Relaxed structures: LiNbO3

A uniaxial stress strained LiNbO3 along [010]. Positive strain is tensile. Indices refer to the conventional cell of the ordered crystal (C2/m). The atoms and the rest of the lattice relaxed, so that the only stress is the imposed one.

LiNbO3 (C2/m), -0.5% uniaxial strain along [010], relaxed in PBEsol:
{"group": "C2/m", "cell": {"a": 5.036, "b": 9.582, "c": 5.051, "beta": 101.89}, "sites": [["Li", "4h", 0, 0.3366, 0.5], ["Nb", "4g", 0, 0.1567, 0], ["O", "4i", 0.1986, 0, 0.2038], ["O", "8j", 0.244, 0.2073, 0.7634]]}

LiNbO3 (C2/m), +0.5% uniaxial strain along [010], relaxed in PBEsol:
{"group": "C2/m", "cell": {"a": 5.018, "b": 9.678, "c": 5.049, "beta": 101.36}, "sites": [["Li", "4h", 0, 0.3351, 0.5], ["Nb", "4g", 0, 0.1556, 0], ["O", "4i", 0.1976, 0, 0.2019], ["O", "8j", 0.2443, 0.2084, 0.7637]]}

LiNbO3 (C2/m), +1% uniaxial strain along [010], relaxed in PBEsol:
{"group": "C2/m", "cell": {"a": 5.009, "b": 9.726, "c": 5.049, "beta": 101.05}, "sites": [["Li", "4h", 0, 0.3341, 0.5], ["Nb", "4g", 0, 0.1551, 0], ["O", "4i", 0.1969, 0, 0.2008], ["O", "8j", 0.2445, 0.209, 0.7639]]}

LiNbO3 (C2/m), +1% uniaxial strain along [010], other dimensions held, relaxed in PBEsol:
{"group": "C2/m", "cell": {"a": 5.026, "b": 9.726, "c": 5.05, "beta": 101.66}, "sites": [["Li", "4h", 0, 0.3352, 0.5], ["Nb", "4g", 0, 0.1555, 0], ["O", "4i", 0.1978, 0, 0.2017], ["O", "8j", 0.2425, 0.2091, 0.7639]]}
